Relaxed structures: YLuAsBi

In YLuAsBi, every As atom was replaced by P or Sb. Each began in the structure of YLuAsBi, and the atoms and the lattice relaxed within its symmetry.

YLuSbBi (R3m), held on the lattice of YLuAsBi, relaxed in PBE (GPAW):
{"group": "R3m", "cell": {"a": 4.221, "c": 21.142}, "sites": [["Bi", "3a", 0, 0, 0.2517], ["Lu", "3a", 0, 0, 0.0022], ["Sb", "3a", 0, 0, 0.7482], ["Y", "3a", 0, 0, 0.4979]]}
